Orthorhombic CuAgPtNiAl4 from first principles

CuAgPtNiAl4 was derived from CoPt2NiAl4 (Pmmm; itself made from NiAl by substitution) by making a 1 + 1 superlattice of Pt and Ag (001) planes ({100} on the underlying tetragonal axes), then replacing Co by Cu.

How was it computed?
Structure relaxed by PBEsol in the program VASP. Relaxed separately: the hybrid HSE06 (our DFT code) and the machine-learned potential PET-OMat-S.

Computing times, on virtual CPUs of a shared AMD EPYC server
Method | k-points | One run
PBEsol (VASP) | 14×7×7 | not given
r2SCAN (GPAW) | 14×7×7 | not given
rMS-RPBEl (VASP) | 14×7×7 | not given
HSE12s (our DFT code) | 11×6×6 | 74 s on 6 CPUs
HSE06 (our DFT code) | 11×6×6 | 63 s on 6 CPUs
PET-OMat-S | n/a | under 1 s on 1 CPU
PBEsol+DMFT (w2dynamics) | 12×6×6 | not given
One run is the wall time to compute the 8-atom cell from scratch, at fixed geometry with those k-points, plus any analysis of its bands, orbitals and charges, which differs between methods. DMFT's k-points and times are for primitive cells, which can have fewer atoms, and one run covers its bands and all the iterations of its loop.

The properties listed below are for a state with no moment on Ni. HSE06 tends to make a metal's bands too wide and its moments too large, so a GGA is often nearer to measurement. The density of states is a broadened average over interpolated bands, and can be 20% or more from the value at the Fermi level itself.

What does the calculation predict?
Property | PBEsol | HSE06 | PET-OMat-S
Formation energy (eV/atom) | −0.476 | −0.518 | −0.449
Volume per atom (Å³) | 13.59 | 13.76 | 13.99
Bulk modulus (GPa) | n/a | n/a | 138
Density of states at E_F (states/eV per atom) | 0.22 | 0.18 | n/a
Shear modulus (GPa) | n/a | n/a | 39
Debye temperature from elasticity (K) | n/a | n/a | 309

It has no band gap in PBEsol. It has none in HSE12s or HSE06 either. The force field EAM has no result, as it relaxes the crystal to another structure. Dynamical mean-field theory (PBEsol+DMFT in w2dynamics; U = 8.5 eV and J = 0.93 eV on Ni d) describes the paramagnet at 600 K. Such results depend on U and J. The paramagnet is a Fermi liquid. It has a mass enhancement of 1.0 and no large unscreened d moment.

What is known of its stability?
At 0 K, PBEsol in our DFT code finds no imaginary vibration at the zone centre.

Where are the atoms?
data_CuAgPtNiAl4
_symmetry_space_group_name_H-M 'Pmmm'
_symmetry_Int_Tables_number 47
_cell_length_a 2.994
_cell_length_b 5.982
_cell_length_c 6.071
_cell_angle_alpha 90
_cell_angle_beta 90
_cell_angle_gamma 90
loop_
_atom_site_label
_atom_site_fract_x
_atom_site_fract_y
_atom_site_fract_z
Al1 0.5 0.2512 0.2704
Cu1 0 0.5 0.5
Ni1 0 0 0.5
Ag1 0 0 0
Pt1 0 0.5 0